Crystal record: CdMnC2O6 (R-3)

The starting structure is that of CaZnC2O6 (R-3), with Zn replaced by Mn, and Ca replaced by Cd.

Method
VASP relaxed the atoms and the lattice in PBE+U, with PBE PAW potentials (C, O, Mn_pv, Cd), a 520 eV cutoff, Gaussian smearing of 0.05 eV, U = 3.9 eV on Mn d and 5×4×3 k-points along the computed cell's own vectors. r2SCAN was run once at that geometry, with no U, from the same starting spins. The spins are collinear and spin–orbit coupling is left out, so no moment has an orbital part. An atom's moment is the part within a sphere round it, so the atoms' moments needn't add up to the cell's. In a test, such moments on V to Ni lay typically 0.2 to 0.4 μB from measured ordered moments. In a test, a search of spin orders like the one below ended with antiparallel spins for three in four known antiferromagnets, and with parallel ones for seven in eight ferromagnets.

Computing times, on virtual CPUs of a shared Intel Xeon server
Method | k-points | Work | Runs | Total CPU time
PBE+U (VASP) | 5×4×3 | 1 cell of 20 atoms, relaxed | 8 | 77 min
r2SCAN (VASP) | 5×4×3 | 1 cell of 20 atoms, fixed geometry | 1 | 27 min
A total includes any relaxation, mostly from another method's geometry, and further runs for band edges, spin states, other properties or references, whose cells and meshes can differ.

The PBE+U formation energy is against the pure elements, each relaxed by the same method but with no U on Mn. It includes the fitted corrections of Wang et al. (2021) that the Materials Project uses: −0.687 eV for each O and −1.668 eV for each Mn. In a test on known compounds, such values lay typically 0.05 eV per atom from measured enthalpies, and over 0.18 in one case of ten. It doesn't show whether the crystal is stable against other compounds.

Structure
The crystal is trigonal (R-3). Its 20-atom cell in JSON:
{"lattice_angstrom": [[4.9256, 0.0, 0.0], [0.0, 2.8438, -5.4134], [0.0, 5.6876, 5.4134]], "species": ["C", "C", "C", "C", "O", "O", "O", "O", "O", "O", "O", "O", "O", "O", "O", "O", "Mn", "Mn", "Cd", "Cd"], "fractional": [[0.0, 0.505, 0.2475], [0.0, 0.495, 0.7525], [0.5, 0.005, 0.7475], [0.5, 0.995, 0.2525], [0.2634, 0.4965, 0.2393], [0.8559, 0.3772, 0.1201], [0.3807, 0.1406, 0.8835], [0.7366, 0.5035, 0.7607], [0.1441, 0.6228, 0.8799], [0.6193, 0.8594, 0.1165], [0.7634, 0.9965, 0.7393], [0.3559, 0.8772, 0.6201], [0.8807, 0.6406, 0.3835], [0.2366, 0.0035, 0.2607], [0.6441, 0.1228, 0.3799], [0.1193, 0.3594, 0.6165], [0.5, 0.5, 0.0], [0.0, 0.0, 0.5], [0.0, 0.0, 0.0], [0.5, 0.5, 0.5]]}

Spin moments in μB, in the same order of atoms:
PBE+U: 0.00 0.00 0.00 0.00 0.01 0.01 0.01 0.01 0.01 0.01 −0.01 −0.01 −0.01 −0.01 −0.01 −0.01 4.65 −4.65 0.00 0.00
r2SCAN: 0.00 0.00 0.00 0.00 0.02 0.02 0.01 0.02 0.02 0.01 −0.02 −0.02 −0.01 −0.02 −0.02 −0.01 4.59 −4.59 0.00 0.00

Results
Net spin moment of the 20-atom cell: PBE+U gives 0.00 μB, r2SCAN gives 0.00 μB
Formation energy: PBE+U gives −1.891 eV/atom
Volume: PBE+U gives 11.37 Å³ per atom

In PBE+U the state given has antiparallel spins that cancel, and a gap at the computed k-points. Its spins started with sizes of 5 μB on Mn. The cell was doubled to hold this order. The crystal was first relaxed from a start with parallel spins, and two other patterns of signs were then tried at that geometry. The lower lay 2 meV per atom of Mn below the first state, so it was relaxed in its turn and is the one given. The first had parallel spins, with a net moment of 10.00 μB for this cell. So small a difference leaves the true order open. The relaxation kept the symmetry of the atoms and their starting spins. Any distortions of under 0.02 Å were then averaged out.